Relaxed structures: NbMo3S8

A uniaxial stress strained NbMo3S8 along [100]. Positive strain is tensile. Indices refer to the conventional cell of the ordered crystal (Imm2). On the hexagonal axes of the simpler crystal in which Nb and Mo aren't told apart, [100] is of the type <11-20>. The atoms and the rest of the lattice relaxed, so that the only stress is the imposed one.

NbMo3S8 (Imm2), relaxed in r2SCAN+rVV10 (VASP):
{"group": "Imm2", "cell": {"a": 3.224, "b": 24.515, "c": 5.585}, "sites": [["Mo", "2b", 0, 0.5, 0.6633], ["Mo", "4d", 0, 0.25, 0.3332], ["Nb", "2a", 0, 0, 0.6716], ["S", "4d", 0, 0.063, 0.3276], ["S", "4d", 0, 0.1873, 0.6666], ["S", "4d", 0, 0.3127, 0.6664], ["S", "4d", 0, 0.4354, 0.3388]]}

NbMo3S8 (Imm2), relaxed in LDA (SIESTA):
{"group": "Imm2", "cell": {"a": 3.17, "b": 23.574, "c": 5.494}, "sites": [["Mo", "2b", 0, 0.5, 0.3353], ["Mo", "4d", 0, 0.25, 0.6664], ["Nb", "2a", 0, 0, 0.3311], ["S", "4d", 0, 0.0659, 0.6716], ["S", "4d", 0, 0.1844, 0.333], ["S", "4d", 0, 0.3156, 0.3334], ["S", "4d", 0, 0.4329, 0.6624]]}

NbMo3S8 (Imm2), -0.8% uniaxial strain along [100], relaxed in PBE+D3(BJ) (VASP):
{"group": "Imm2", "cell": {"a": 3.164, "b": 23.845, "c": 5.537}, "sites": [["Mo", "2b", 0, 0.5, 0.6647], ["Mo", "4d", 0, 0.25, 0.3332], ["Nb", "2a", 0, 0, 0.6697], ["S", "4d", 0, 0.0654, 0.3295], ["S", "4d", 0, 0.1849, 0.666], ["S", "4d", 0, 0.3151, 0.6657], ["S", "4d", 0, 0.4333, 0.3384]]}

NbMo3S8 (Imm2), -0.8% uniaxial strain along [100], relaxed in LDA (SIESTA):
{"group": "Imm2", "cell": {"a": 3.145, "b": 23.597, "c": 5.505}, "sites": [["Mo", "2b", 0, 0.5, 0.6646], ["Mo", "4d", 0, 0.25, 0.3335], ["Nb", "2a", 0, 0, 0.6688], ["S", "4d", 0, 0.066, 0.3291], ["S", "4d", 0, 0.1844, 0.6664], ["S", "4d", 0, 0.3157, 0.666], ["S", "4d", 0, 0.4327, 0.3382]]}

NbMo3S8 (Imm2), -1.6% uniaxial strain along [100], relaxed in PBE+D3(BJ) (VASP):
{"group": "Imm2", "cell": {"a": 3.139, "b": 23.865, "c": 5.547}, "sites": [["Mo", "2b", 0, 0.5, 0.3351], ["Mo", "4d", 0, 0.25, 0.6671], ["Nb", "2a", 0, 0, 0.3302], ["S", "4d", 0, 0.0655, 0.6696], ["S", "4d", 0, 0.1849, 0.3348], ["S", "4d", 0, 0.3152, 0.3351], ["S", "4d", 0, 0.4332, 0.6608]]}

NbMo3S8 (Imm2), -1.6% uniaxial strain along [100], relaxed in LDA (SIESTA):
{"group": "Imm2", "cell": {"a": 3.12, "b": 23.625, "c": 5.516}, "sites": [["Mo", "2b", 0, 0.5, 0.3354], ["Mo", "4d", 0, 0.25, 0.6666], ["Nb", "2a", 0, 0, 0.3312], ["S", "4d", 0, 0.0661, 0.6701], ["S", "4d", 0, 0.1843, 0.3343], ["S", "4d", 0, 0.3158, 0.3347], ["S", "4d", 0, 0.4326, 0.661]]}

NbMo3S8 (Imm2), -2.4% uniaxial strain along [100], relaxed in PBE+D3(BJ) (VASP):
{"group": "Imm2", "cell": {"a": 3.113, "b": 23.889, "c": 5.557}, "sites": [["Mo", "2b", 0, 0.5, 0.6651], ["Mo", "4d", 0, 0.25, 0.3327], ["Nb", "2a", 0, 0, 0.6698], ["S", "4d", 0, 0.0656, 0.3313], ["S", "4d", 0, 0.1848, 0.6644], ["S", "4d", 0, 0.3152, 0.6641], ["S", "4d", 0, 0.4331, 0.3401]]}

NbMo3S8 (Imm2), -2.4% uniaxial strain along [100], relaxed in r2SCAN+rVV10 (VASP):
{"group": "Imm2", "cell": {"a": 3.146, "b": 24.593, "c": 5.62}, "sites": [["Mo", "2b", 0, 0.5, 0.3356], ["Mo", "4d", 0, 0.25, 0.6681], ["Nb", "2a", 0, 0, 0.3278], ["S", "4d", 0, 0.0632, 0.6694], ["S", "4d", 0, 0.1871, 0.3362], ["S", "4d", 0, 0.3129, 0.3364], ["S", "4d", 0, 0.4351, 0.6583]]}

NbMo3S8 (Imm2), -2.4% uniaxial strain along [100], relaxed in LDA (SIESTA):
{"group": "Imm2", "cell": {"a": 3.094, "b": 23.655, "c": 5.526}, "sites": [["Mo", "2b", 0, 0.5, 0.3354], ["Mo", "4d", 0, 0.25, 0.6666], ["Nb", "2a", 0, 0, 0.3314], ["S", "4d", 0, 0.0662, 0.6695], ["S", "4d", 0, 0.1842, 0.3349], ["S", "4d", 0, 0.3158, 0.3353], ["S", "4d", 0, 0.4325, 0.6604]]}

NbMo3S8 (Imm2), -2.4% uniaxial strain along [100], other dimensions held, relaxed in PBE+D3(BJ) (VASP):
{"group": "Imm2", "cell": {"a": 3.113, "b": 23.825, "c": 5.526}, "sites": [["Mo", "2b", 0, 0.5, 0.6651], ["Mo", "4d", 0, 0.25, 0.3328], ["Nb", "2a", 0, 0, 0.6696], ["S", "4d", 0, 0.0659, 0.3308], ["S", "4d", 0, 0.1845, 0.6649], ["S", "4d", 0, 0.3155, 0.6646], ["S", "4d", 0, 0.4328, 0.3396]]}

NbMo3S8 (Imm2), -2.4% uniaxial strain along [100], other dimensions held, relaxed in LDA (SIESTA):
{"group": "Imm2", "cell": {"a": 3.094, "b": 23.572, "c": 5.494}, "sites": [["Mo", "2b", 0, 0.5, 0.3355], ["Mo", "4d", 0, 0.25, 0.6663], ["Nb", "2a", 0, 0, 0.3317], ["S", "4d", 0, 0.0665, 0.67], ["S", "4d", 0, 0.1839, 0.3344], ["S", "4d", 0, 0.3161, 0.3347], ["S", "4d", 0, 0.4322, 0.661]]}
